Relaxed structures: Ni3Al

In Ni3Al, every Ni atom was replaced by Mg or Zr. Each began in the structure of Ni3Al, and the atoms and the lattice relaxed within its symmetry.

Ni3Al (Pm-3m), spin-polarized, relaxed in PBE (VASP):
{"group": "Pm-3m", "cell": {"a": 3.566}, "sites": [["Al", "1a", 0, 0, 0], ["Ni", "3c", 0, 0.5, 0.5]]}

Mg3Al (Pm-3m), relaxed in PBE (VASP):
{"group": "Pm-3m", "cell": {"a": 4.379}, "sites": [["Al", "1a", 0, 0, 0], ["Mg", "3c", 0, 0.5, 0.5]]}

Mg3Al (Pm-3m), relaxed in AM05 (Quantum ESPRESSO):
{"group": "Pm-3m", "cell": {"a": 4.365}, "sites": [["Al", "1a", 0, 0, 0], ["Mg", "3c", 0, 0.5, 0.5]]}

Zr3Al (Pm-3m), relaxed in PBE (VASP):
{"group": "Pm-3m", "cell": {"a": 4.381}, "sites": [["Al", "1a", 0, 0, 0], ["Zr", "3c", 0, 0.5, 0.5]]}

Zr3Al (Pm-3m), relaxed in AM05 (Quantum ESPRESSO):
{"group": "Pm-3m", "cell": {"a": 4.332}, "sites": [["Al", "1a", 0, 0, 0], ["Zr", "3c", 0, 0.5, 0.5]]}
